Relaxed structures from a DFT study of Nb on Ti's site in PbTiO3 (P4mm)

They can include metastable forms and reference structures, such as a clean host or a free molecule. Learned potentials proposed many of the starting structures, and made any amorphous part.

A periodic cell (NbO36Pb12Ti11, charge +1), relaxed in r2SCAN:
60
Lattice="7.6846 -3.8423 4.4826 3.8423 7.6846 -4.4826 -3.8423 7.6846 4.4826" pbc="T T T"
O 3.842 5.76 -2.804
Ti 5.762 5.737 -2.363
O 5.753 5.747 -0.602
O 1.933 5.785 -0.576
O 1.908 9.603 -0.595
O 1.928 1.928 -0.503
Pb 11.46 3.78 0.047
Pb 3.898 3.897 0.049
Pb 7.686 3.836 0.091
Pb -0.023 7.711 0.114
Pb 3.818 7.68 0.113
Pb 7.693 7.67 0.112
Pb -0.02 11.498 0.11
Pb 3.824 11.53 0.118
O 1.917 -0.013 1.653
O 5.763 -0.001 1.679
O -0.015 1.916 1.654
O 3.858 1.919 1.652
O 7.696 1.915 1.688
O 5.759 3.845 1.676
O 9.605 3.842 1.674
O 1.915 3.858 1.655
O -0.004 5.762 1.685
O 3.836 5.76 1.679
O 7.676 5.761 1.68
O 1.915 7.689 1.698
O 5.759 7.683 1.684
O -0.006 9.602 1.729
O 3.843 9.604 1.69
O 1.916 11.519 1.694
Nb 1.922 1.924 2.051
Ti 5.798 1.924 2.118
Ti 9.614 1.923 2.148
Ti 1.917 5.79 2.129
Ti 5.754 5.766 2.138
Ti 9.573 5.758 2.13
Ti 5.765 9.601 2.137
Ti 1.927 9.605 2.156
O 5.753 -1.92 3.902
O 1.927 1.924 3.873
O 5.795 1.917 3.882
O -1.917 5.742 3.91
O 1.918 5.783 3.892
O 5.765 5.761 3.899
O 1.941 9.61 3.914
O 5.787 9.612 3.9
Pb 7.623 0.066 4.531
Pb 0.063 7.629 4.532
Pb 3.878 3.873 4.621
Pb 3.869 7.668 4.597
O 5.762 -0.004 6.155
O 3.844 1.917 6.168
O 1.923 3.842 6.173
O 5.758 3.849 6.209
O -0.001 5.761 6.156
O 3.853 5.763 6.2
O 5.764 7.678 6.208
Ti 5.759 1.917 6.635
Ti 1.922 5.76 6.626
Ti 5.769 5.766 6.695

A periodic cell (NbO69Pb23Ti22, charge +1), relaxed in r2SCAN:
115
Lattice="-11.5269 3.8423 0 0 -11.5269 4.4826 -3.8423 7.6846 8.9651" pbc="T T T"
Pb -0.063 -0.057 0.032
O -9.606 3.831 1.638
O -3.842 -1.916 1.673
O -9.607 -0.007 1.675
O -5.767 0.003 1.676
O -1.918 0.003 1.656
O -11.527 1.929 1.659
O -7.688 1.928 1.662
O -3.853 1.924 1.674
Ti -9.605 -1.925 2.14
Ti -5.76 -1.918 2.124
Ti -1.922 -1.918 2.123
Ti -9.608 1.894 2.11
Ti -5.772 1.924 2.133
Ti -1.951 1.921 2.114
O -5.757 -5.765 3.897
O -1.911 -5.771 3.885
O -9.603 -1.918 3.897
O -5.77 -1.928 3.886
O -1.918 -1.921 3.883
O -9.607 1.914 3.866
O -5.771 1.923 3.891
O -1.931 1.918 3.868
O -9.609 5.762 3.854
O -9.604 -5.761 3.96
Pb -7.627 -7.74 4.517
Pb -11.581 -3.777 4.519
Pb -7.622 -3.78 4.52
Pb -3.844 -7.68 4.57
Pb -3.826 -3.836 4.575
Pb -11.525 0.014 4.574
Pb -7.681 0.013 4.58
Pb -3.846 0.002 4.582
Pb -11.551 3.827 4.592
Pb -7.668 3.818 4.596
Pb -3.84 3.841 4.584
O -5.77 -7.68 6.146
O -1.915 -7.684 6.147
O -11.54 -5.762 6.122
O -7.672 -5.76 6.127
O -9.605 -3.827 6.128
O -5.766 -3.841 6.148
O -11.522 -1.924 6.149
O -7.688 5.764 6.15
O -3.832 -5.762 6.16
O -1.916 -3.843 6.163
O -7.684 -1.924 6.154
O -3.842 -1.921 6.163
O -9.605 0.011 6.162
O -5.763 -0.002 6.166
O -11.528 1.926 6.161
O -7.682 1.924 6.169
O -3.841 1.919 6.167
O -13.446 3.839 6.161
O -9.606 3.844 6.154
O -5.764 3.84 6.162
O -11.528 5.764 6.155
O -13.448 7.683 6.166
Nb -9.607 -5.762 6.531
Ti -5.73 -5.757 6.602
Ti -1.911 -5.76 6.619
Ti -9.603 -1.888 6.606
Ti -5.759 -1.919 6.62
Ti -1.925 -1.924 6.62
Ti -9.606 1.929 6.624
Ti -5.757 1.915 6.627
Ti -13.448 5.758 6.621
Ti -9.609 5.763 6.616
Ti -5.769 5.763 6.602
O -5.752 -5.761 8.356
O -13.443 -1.915 8.377
O -9.608 -1.91 8.36
O -5.759 -1.925 8.379
O -13.449 1.918 8.376
O -9.614 1.924 8.382
O -5.758 1.916 8.384
O -13.448 5.751 8.38
O -9.61 5.764 8.374
O -5.758 5.773 8.363
O -13.452 9.6 8.376
Pb -11.556 -3.822 9.079
Pb -7.66 -3.818 9.073
Pb -3.83 -3.833 9.079
Pb -11.534 0.014 9.08
Pb -7.685 0.007 9.068
Pb -3.835 -0.011 9.081
Pb -11.534 3.832 9.081
Pb -7.69 3.845 9.063
Pb -3.845 3.826 9.058
Pb -11.531 7.668 9.057
Pb -7.703 7.685 9.051
O -3.846 -5.76 10.648
O -9.609 -3.844 10.633
O -5.766 -3.838 10.643
O -11.532 -1.921 10.647
O -7.685 -1.925 10.638
O -7.685 1.923 10.643
O -3.841 1.918 10.65
O -5.763 3.846 10.642
O -11.527 5.762 10.65
O -3.834 -1.921 10.68
O -13.449 0.011 10.677
O -9.609 0 10.651
O -5.763 0 10.653
O -11.536 1.921 10.679
O -13.447 3.833 10.677
O -9.607 3.842 10.652
Ti -13.455 -1.919 11.102
Ti -9.606 -1.924 11.083
Ti -5.762 -1.916 11.101
Ti -9.604 1.922 11.104
Ti -5.766 1.927 11.087
Ti -13.447 1.924 11.154
O -9.619 -1.915 12.845
O -5.769 -1.916 12.859

A periodic cell (NbO36Pb12Ti11, charge +1), relaxed in HSE06:
60
Lattice="7.6846 -3.8423 4.4826 3.8423 7.6846 -4.4826 -3.8423 7.6846 4.4826" pbc="T T T"
O 3.84 5.764 -2.806
Ti 5.761 5.74 -2.358
O 1.932 5.782 -0.605
O 5.756 5.751 -0.637
O 1.909 9.603 -0.627
O 1.928 1.926 -0.533
Pb 7.686 3.839 0.121
Pb 11.46 3.783 0.075
Pb 3.904 3.9 0.072
Pb -0.021 7.707 0.144
Pb 3.818 7.679 0.146
Pb 7.696 7.671 0.149
Pb -0.021 11.501 0.143
Pb 3.829 11.533 0.15
O 3.85 1.919 1.648
O 1.92 -0.008 1.65
O 5.761 -0.002 1.675
O -0.008 1.918 1.656
O 7.691 1.918 1.687
O 5.758 3.844 1.668
O 9.609 3.843 1.67
O 1.917 3.852 1.651
O -0.004 5.759 1.682
O 3.839 5.759 1.669
O 7.679 5.762 1.68
O 1.918 7.689 1.691
O 5.76 7.685 1.682
O -0.007 9.601 1.725
O 3.844 9.604 1.685
O 1.917 11.521 1.688
Nb 1.921 1.922 2.061
Ti 5.794 1.925 2.125
Ti 1.918 5.788 2.133
Ti 5.757 5.766 2.144
Ti 9.577 5.76 2.138
Ti 9.611 1.925 2.159
Ti 1.928 9.605 2.162
Ti 5.764 9.602 2.152
O 1.927 1.922 3.843
O 5.786 1.919 3.847
O 5.753 -1.919 3.868
O -1.918 5.742 3.879
O 1.921 5.776 3.854
O 5.764 5.759 3.864
O 1.939 9.607 3.88
O 5.782 9.608 3.875
Pb 7.615 0.066 4.558
Pb 0.069 7.624 4.56
Pb 3.866 7.668 4.632
Pb 3.873 3.87 4.657
O -0.002 5.761 6.149
O 5.763 -0.002 6.152
O 3.843 1.917 6.17
O 1.923 3.841 6.172
O 5.759 3.85 6.206
O 3.853 5.761 6.199
O 5.764 7.678 6.208
Ti 5.758 1.917 6.644
Ti 1.921 5.759 6.633
Ti 5.769 5.768 6.703

A periodic cell (NbO36Pb12Ti11, net moment 1 μB), relaxed in HSE06:
60
Lattice="7.6846 -3.8423 4.4826 3.8423 7.6846 -4.4826 -3.8423 7.6846 4.4826" pbc="T T T"
Pb 3.775 7.624 -4.394
O 3.834 5.755 -2.808
Ti 5.76 5.746 -2.363
O 1.929 5.784 -0.6
O 5.755 5.752 -0.632
O 1.91 9.604 -0.622
O 1.926 1.925 -0.526
Pb 7.684 3.84 0.128
Pb -0.071 3.913 0.084
Pb 3.904 3.905 0.081
Pb -0.021 7.709 0.146
Pb 3.818 7.681 0.145
Pb 7.694 7.674 0.147
Pb -0.019 11.497 0.148
Pb 3.828 11.53 0.149
O 1.919 -0.017 1.648
O 3.86 1.918 1.644
O 1.918 3.862 1.648
O 5.767 -0.008 1.672
O -0.017 1.92 1.653
O 7.691 1.915 1.683
O 5.764 3.848 1.665
O 9.603 3.84 1.668
O -0.008 5.767 1.681
O 3.844 5.769 1.666
O 7.681 5.766 1.674
O 1.918 7.692 1.688
O 5.764 7.69 1.679
O -0.008 9.6 1.726
O 3.846 9.604 1.685
O 1.918 11.518 1.686
Nb 1.922 1.923 2.058
Ti 5.788 1.925 2.119
Ti 1.92 5.782 2.127
Ti 5.76 5.767 2.137
Ti 9.584 5.761 2.133
Ti 5.766 9.602 2.148
Ti 9.607 1.925 2.155
Ti 1.928 9.604 2.157
O 1.928 1.924 3.848
O 5.753 -1.92 3.873
O 5.785 1.92 3.852
O -1.919 5.741 3.884
O 1.923 5.775 3.858
O 5.765 5.76 3.866
O 1.939 9.605 3.883
O 5.782 9.606 3.878
Pb 0.07 7.621 4.569
Pb 3.866 7.665 4.637
Pb 3.873 3.869 4.654
O 5.758 0.004 6.149
O 0.002 5.753 6.147
O 3.843 1.921 6.169
O 1.925 3.839 6.171
O 5.757 3.851 6.204
O 3.852 5.756 6.197
O 5.762 7.674 6.208
Ti 5.759 1.917 6.641
Ti 1.92 5.759 6.629
Ti 5.766 5.767 6.703

A periodic cell (NbO36Pb12Ti11, charge +1), relaxed in DD-RSH-CAM:
60
Lattice="7.6846 -3.8423 4.4826 3.8423 7.6846 -4.4826 -3.8423 7.6846 4.4826" pbc="T T T"
Pb 3.774 7.624 -4.391
O 3.838 5.763 -2.806
Ti 5.76 5.741 -2.36
O 5.754 5.75 -0.652
O 1.932 5.781 -0.619
O 1.91 9.603 -0.643
O 1.929 1.926 -0.547
Pb 7.686 3.839 0.137
Pb -0.071 3.91 0.092
Pb 3.905 3.902 0.087
Pb -0.021 7.708 0.16
Pb 3.817 7.678 0.162
Pb 7.696 7.67 0.166
Pb -0.022 11.5 0.159
Pb 3.827 11.534 0.166
O 3.848 1.919 1.649
O 1.921 -0.006 1.651
O 5.762 -0.002 1.675
O -0.006 1.919 1.657
O 7.69 1.918 1.688
O 5.759 3.844 1.668
O 9.609 3.842 1.671
O 1.918 3.851 1.653
O -0.005 5.76 1.682
O 3.839 5.76 1.67
O 7.681 5.762 1.68
O 1.919 7.689 1.692
O 5.761 7.686 1.682
O -0.007 9.601 1.726
O 3.845 9.604 1.686
O 1.918 11.522 1.688
Nb 1.921 1.921 2.057
Ti 5.792 1.924 2.123
Ti 1.918 5.787 2.13
Ti 5.758 5.767 2.14
Ti 9.579 5.76 2.135
Ti 9.609 1.924 2.158
Ti 1.928 9.605 2.16
Ti 5.765 9.603 2.153
O 1.927 1.922 3.822
O 5.787 1.917 3.832
O 1.919 5.777 3.839
O 5.764 5.759 3.848
O 5.753 -1.92 3.854
O -1.918 5.743 3.865
O 1.938 9.607 3.866
O 5.783 9.61 3.862
Pb 0.071 7.622 4.575
Pb 3.867 7.668 4.648
Pb 3.874 3.872 4.673
O 5.763 -0.001 6.152
O 3.843 1.918 6.17
O 1.924 3.841 6.172
O 5.759 3.85 6.207
O -0.002 5.761 6.15
O 3.853 5.76 6.2
O 5.764 7.677 6.209
Ti 5.758 1.917 6.642
Ti 1.921 5.759 6.63
Ti 5.769 5.768 6.702

A periodic cell (NbO36Pb12Ti11, net moment 1 μB), relaxed in DD-RSH-CAM:
60
Lattice="7.6846 -3.8423 4.4826 3.8423 7.6846 -4.4826 -3.8423 7.6846 4.4826" pbc="T T T"
Pb 3.8 7.642 -4.353
O 3.817 5.732 -2.803
Ti 5.754 5.76 -2.36
O 1.921 1.919 -0.557
O 1.914 5.788 -0.627
O 5.758 5.755 -0.647
O 1.912 9.607 -0.645
Pb 7.686 3.843 0.129
Pb -0.051 3.897 0.123
Pb 3.887 3.891 0.119
Pb -0.016 7.704 0.152
Pb 3.822 7.68 0.156
Pb 7.699 7.682 0.157
Pb -0.015 11.5 0.158
Pb 3.83 11.533 0.162
O 1.915 -0.073 1.643
O -0.071 1.92 1.645
O 3.917 1.919 1.632
O 1.924 3.919 1.637
O 5.78 -0.029 1.672
O 7.687 1.904 1.665
O 9.58 3.825 1.672
O 5.787 3.861 1.66
O -0.02 5.788 1.682
O 3.86 5.792 1.662
O 7.686 5.776 1.656
O 1.921 7.699 1.665
O 5.778 7.699 1.681
O -0.012 9.6 1.72
O 3.845 9.604 1.69
O 1.916 11.509 1.671
Nb 1.923 1.923 2.148
Ti 5.772 1.924 2.117
Ti 9.594 1.923 2.145
Ti 1.92 5.766 2.122
Ti 5.772 5.769 2.125
Ti 9.601 5.761 2.125
Ti 1.927 9.602 2.146
Ti 5.769 9.604 2.141
O 5.778 1.925 3.831
O 1.927 5.77 3.835
O 5.772 5.756 3.834
O 5.752 -1.916 3.86
O 1.931 1.932 3.928
O -1.919 5.738 3.87
O 1.939 9.595 3.853
O 5.774 9.599 3.853
Pb 0.054 7.635 4.61
Pb 3.861 7.662 4.642
Pb 3.866 3.865 4.668
O 5.744 0.025 6.154
O 3.848 1.935 6.178
O 1.928 3.84 6.179
O 5.755 3.856 6.199
O 0.011 5.732 6.156
O 3.851 5.745 6.196
O 5.748 7.662 6.202
Ti 5.76 1.921 6.642
Ti 1.919 5.757 6.633
Ti 5.763 5.766 6.691
